Relaxed structures: Hf2SSe3

In Hf2SSe3, one Hf atom in 8 (next to 6 Se) was replaced by Zr or Bi. All runs used one cell of 24 atoms, in which the atoms and the lattice relaxed.

Hf2SSe3 (P3m1), relaxed in r2SCAN+D3(BJ) (VASP):
{"group": "P3m1", "cell": {"a": 3.717, "c": 12.22}, "sites": [["Hf", "1a", 0, 0, 0.5083], ["Hf", "1a", 0, 0, 0.9977], ["S", "1c", "2/3", "1/3", 0.62], ["Se", "1b", "1/3", "2/3", 0.3785], ["Se", "1b", "1/3", "2/3", 0.8697], ["Se", "1c", "2/3", "1/3", 0.1257]]}

Hf2SSe3 (P3m1), relaxed in rev-vdW-DF2 (VASP):
{"group": "P3m1", "cell": {"a": 3.711, "c": 12.156}, "sites": [["Hf", "1b", "1/3", "2/3", 0.0021], ["Hf", "1b", "1/3", "2/3", 0.4915], ["S", "1c", "2/3", "1/3", 0.3778], ["Se", "1a", 0, 0, 0.1329], ["Se", "1a", 0, 0, 0.6243], ["Se", "1c", "2/3", "1/3", 0.8713]]}

Zr substituting for Hf (next to 6 Se) in Hf2SSe3 (P3m1), 1 in 8, relaxed in r2SCAN+D3(BJ) (VASP):
{"group": "P3m1", "cell": {"a": 7.444, "c": 12.218}, "sites": [["Hf", "1a", 0, 0, 0.5084], ["Hf", "3d", 0.5, 0, 0.5083], ["Hf", "3d", 0.5, 0, 0.9977], ["S", "1c", "2/3", "1/3", 0.6197], ["S", "3d", "1/6", 0.3333, 0.6198], ["Se", "1b", "1/3", "2/3", 0.3787], ["Se", "1b", "1/3", "2/3", 0.8697], ["Se", "1c", "2/3", "1/3", 0.1257], ["Se", "3d", 0.1682, 0.3363, 0.1264], ["Se", "3d", 0.3333, 0.1667, 0.3787], ["Se", "3d", 0.3363, 0.1681, 0.869], ["Zr", "1a", 0, 0, 0.9979]]}

Zr substituting for Hf (next to 6 Se) in Hf2SSe3 (P3m1), 1 in 8, relaxed in rev-vdW-DF2 (VASP):
{"group": "P3m1", "cell": {"a": 7.43, "c": 12.145}, "sites": [["Hf", "1a", 0, 0, 0.5085], ["Hf", "3d", 0.5, 0, 0.5085], ["Hf", "3d", 0.5, 0, 0.9979], ["S", "1c", "2/3", "1/3", 0.622], ["S", "3d", 0.1667, 0.3334, 0.6221], ["Se", "1b", "1/3", "2/3", 0.3757], ["Se", "1b", "1/3", "2/3", 0.867], ["Se", "1c", "2/3", "1/3", 0.1288], ["Se", "3d", 0.1679, 0.3359, 0.1294], ["Se", "3d", 0.3333, 0.1666, 0.3757], ["Se", "3d", 0.3358, 0.1679, 0.8665], ["Zr", "1a", 0, 0, 0.9981]]}

Bi substituting for Hf (next to 6 Se) in Hf2SSe3 (P3m1), 1 in 8, relaxed in r2SCAN+D3(BJ) (VASP):
{"group": "P3m1", "cell": {"a": 7.512, "c": 12.244}, "sites": [["Bi", "1a", 0, 0, 0.9974], ["Hf", "1a", 0, 0, 0.5083], ["Hf", "3d", 0, 0.5, 0.5083], ["Hf", "3d", 0.0001, 0.5, 0.9981], ["S", "1c", "2/3", "1/3", 0.6179], ["S", "3d", 0.1667, 0.3334, 0.6181], ["Se", "1b", "1/3", "2/3", 0.3802], ["Se", "1b", "1/3", "2/3", 0.8697], ["Se", "1c", "2/3", "1/3", 0.1263], ["Se", "3d", 0.1768, 0.3535, 0.1299], ["Se", "3d", 0.3333, 0.1667, 0.3799], ["Se", "3d", 0.3541, 0.177, 0.8658]]}

Bi substituting for Hf (next to 6 Se) in Hf2SSe3 (P3m1), 1 in 8, relaxed in rev-vdW-DF2 (VASP):
{"group": "P3m1", "cell": {"a": 7.51, "c": 12.15}, "sites": [["Bi", "1a", 0, 0, 0.9974], ["Hf", "1a", 0, 0, 0.5084], ["Hf", "3d", 0, 0.5, 0.5083], ["Hf", "3d", 0.0001, 0.5001, 0.9984], ["S", "1c", "2/3", "1/3", 0.6199], ["S", "3d", 0.1667, 0.3334, 0.6203], ["Se", "1b", "1/3", "2/3", 0.3771], ["Se", "1b", "1/3", "2/3", 0.8672], ["Se", "1c", "2/3", "1/3", 0.1295], ["Se", "3d", 0.1773, 0.3545, 0.1334], ["Se", "3d", 0.3333, 0.1667, 0.3768], ["Se", "3d", 0.3555, 0.1777, 0.8629]]}
